Relaxed structures: Ba2ScTaO6

One point defect at a time was put into Ba2ScTaO6: O vacancy (next to 1 Sc and 1 Ta); Ba vacancy; Sc-on-Ba antisite. The perfect cell has 30 atoms. Its lattice was held, and the atoms relaxed.

A neutral O vacancy (next to 1 Sc and 1 Ta) in Ba2ScTaO6 (P4/mmm), 30-atom cell, spin-polarized, relaxed in PBEsol:
{"group": "Cmm2", "cell": {"a": 5.771, "b": 17.313, "c": 8.27}, "sites": [["Ba", "2a", 0, 0, 0.2367], ["Ba", "2a", 0, 0, 0.7731], ["Ba", "4e", 0, 0.3309, 0.7692], ["Ba", "4e", 0, 0.3316, 0.2317], ["O", "2b", 0, 0.5, 0.7384], ["O", "4c", 0.25, 0.25, 0.5035], ["O", "4c", 0.25, 0.25, 0.9941], ["O", "4e", 0, 0.162, 0.7348], ["O", "4e", 0, 0.1684, 0.263], ["O", "8f", 0.2457, 0.4182, 0.4918], ["O", "8f", 0.2482, 0.4172, 0.0054], ["Sc", "2b", 0, 0.5, 0.9969], ["Sc", "4e", 0, 0.166, 0.0009], ["Ta", "2b", 0, 0.5, 0.5097], ["Ta", "4e", 0, 0.1669, 0.4987]]}

A neutral Ba vacancy in Ba2ScTaO6 (P4/mmm), 30-atom cell, spin-polarized, relaxed in PBEsol:
{"group": "Cmm2", "cell": {"a": 5.771, "b": 17.313, "c": 8.27}, "sites": [["Ba", "2a", 0, 0, 0.769], ["Ba", "4e", 0, 0.3322, 0.7584], ["Ba", "4e", 0, 0.3359, 0.2423], ["O", "2b", 0, 0.5, 0.2655], ["O", "2b", 0, 0.5, 0.7347], ["O", "4c", 0.25, 0.25, 0.0001], ["O", "4c", 0.25, 0.25, 0.502], ["O", "4e", 0, 0.1678, 0.7366], ["O", "4e", 0, 0.1729, 0.2646], ["O", "8f", 0.2402, 0.4135, 0.989], ["O", "8f", 0.2454, 0.4146, 0.5041], ["Sc", "2b", 0, 0.5, 0.0116], ["Sc", "4e", 0, 0.1644, 0.0079], ["Ta", "2b", 0, 0.5, 0.4973], ["Ta", "4e", 0, 0.1641, 0.4987]]}

A neutral Sc-on-Ba antisite in Ba2ScTaO6 (P4/mmm), 30-atom cell, relaxed in PBEsol:
30
Lattice="-4.0808 -4.0808 0 0 0 -8.2704 8.1616 -4.0808 0" pbc="T T T"
Sc 6.201 -6.035 -8.252
O 1.989 -4.081 -8.264
O 4.074 -2.086 -8.264
Ba 0.001 -4.137 -6.234
Ba 4.018 -4.073 -6.234
Ba 4.087 -8.149 -6.051
O 2.011 -6.221 -6.138
O 6.184 -6.052 -6.134
O 1.934 -2.064 -6.138
O 4.049 -6.096 -4.278
O -2.021 -4.106 -4.278
O 2.01 -4.094 -4.213
O 4.061 -2.064 -4.213
Ta 2.042 -6.152 -4.127
Ta 6.094 -6.142 -4.09
O 6.094 -4.114 -4.062
O -0.039 -2.061 -4.062
Ta 2.003 -2.032 -4.127
O 5.789 -6.447 -2.193
O 2.025 -6.03 -2.204
O 2.126 -2.049 -2.204
Ba -0.013 -4.068 -2.013
Ba 4.087 -4.087 -2.013
Sc 4.268 -7.969 -1.083
O 6.357 -4.047 -0.346
O 0.028 -1.798 -0.346
O 4.119 -6.207 -0.05
Sc 2 -6.094 -0.002
O -2.133 -4.036 -0.05
Sc 2.061 -2.075 -0.002
